Cubic Hf3VN from first principles

This crystal was modelled from Hf3TiN (Pm-3m) by replacing Ti by V.

r2SCAN: meta-GGA DFT (our DFT code), gave the structure
HSE06: hybrid DFT (our DFT code), at the r2SCAN geometry
PBEsol: plane-wave DFT (our DFT code), relaxed for itself
SevenNet-0: machine-learned potential, relaxed for itself

Computing times, on virtual CPUs of a shared AMD EPYC server
Method | k-points | One run
r2SCAN (our DFT code) | 9×9×9 | 30 s on 1 CPU
r2SCAN (VASP) | 9×9×9 | not given
PBEsol (our DFT code) | 9×9×9 | 19 s on 1 CPU
MVS (VASP) | 9×9×9 | not given
r2SCAN+SOC (VASP) | 9×9×9 | not given
rSCAN (VASP) | 9×9×9 | not given
HSE06 (our DFT code) | 7×7×7 | 50 s on 4 CPUs
SevenNet-0 | n/a | under 1 s on 1 CPU
PBEsol+DMFT (w2dynamics) | 16×16×16 | not given
One run is the wall time to compute the 5-atom cell from scratch, at fixed geometry with those k-points, plus any analysis of its bands, orbitals and charges, which differs between methods. DMFT's k-points and times are for primitive cells, which can have fewer atoms, and one run covers its bands and all the iterations of its loop.

A machine-learned potential finds that this structure, once disturbed, distorts and gains at least 27 meV per atom. HSE06 tends to make a metal's bands too wide and its moments too large, so a GGA is often nearer to measurement. The density of states is a broadened average over interpolated bands, and can be 20% or more from the value at the Fermi level itself. A review of the runs doubts the density of states and formation energy from r2SCAN (our DFT code), r2SCAN+SOC (VASP) and HSE06 (our DFT code), as a missing or small moment may come from starting with too little spin, or none.

The crystal is cubic (Pm-3m). Its primitive cell in POSCAR format:
Hf3VN
1.0
4.3915 0 0
0 4.3915 0
0 0 4.3915
N V Hf
1 1 3
Direct
0.5 0.5 0.5
0 0 0
0 0.5 0.5
0.5 0 0.5
0.5 0.5 0

Property | Method and value
Formation energy (eV/atom) | r2SCAN gives −0.680, PBEsol gives −0.650, SevenNet-0 gives −0.744
Volume per atom (Å³) | r2SCAN gives 16.94, PBEsol gives 16.55, SevenNet-0 gives 17.92
Bulk modulus (GPa) | PBEsol gives 174, SevenNet-0 gives 164
Density of states at E_F (states/eV per atom) | r2SCAN gives 0.69, HSE06 gives 0.47, PBEsol gives 0.77
Shear modulus (GPa) | PBEsol gives 101, SevenNet-0 gives 61
Debye temperature from elasticity (K) | PBEsol gives 376, SevenNet-0 gives 298
Highest phonon at Γ (cm⁻¹) | PBEsol gives 581, SevenNet-0 gives 414

It has no band gap in r2SCAN, and the states at the Fermi level are mainly V d and Hf d. It has none in HSE06 either. Dynamical mean-field theory (PBEsol+DMFT in w2dynamics; U = 5.8 eV and J = 0.64 eV on V d; a static U of 6 eV on N p) describes the paramagnet at 600 K. Such results depend on U and J, and some true Mott insulators stay metals. The paramagnet is a metal whose quasiparticles are damped, so its mass enhancement is rough. It has a mass enhancement of 1.7 and unscreened d moments of up to 1.1 μB.

At 0 K, PBEsol finds no imaginary vibration at the zone centre.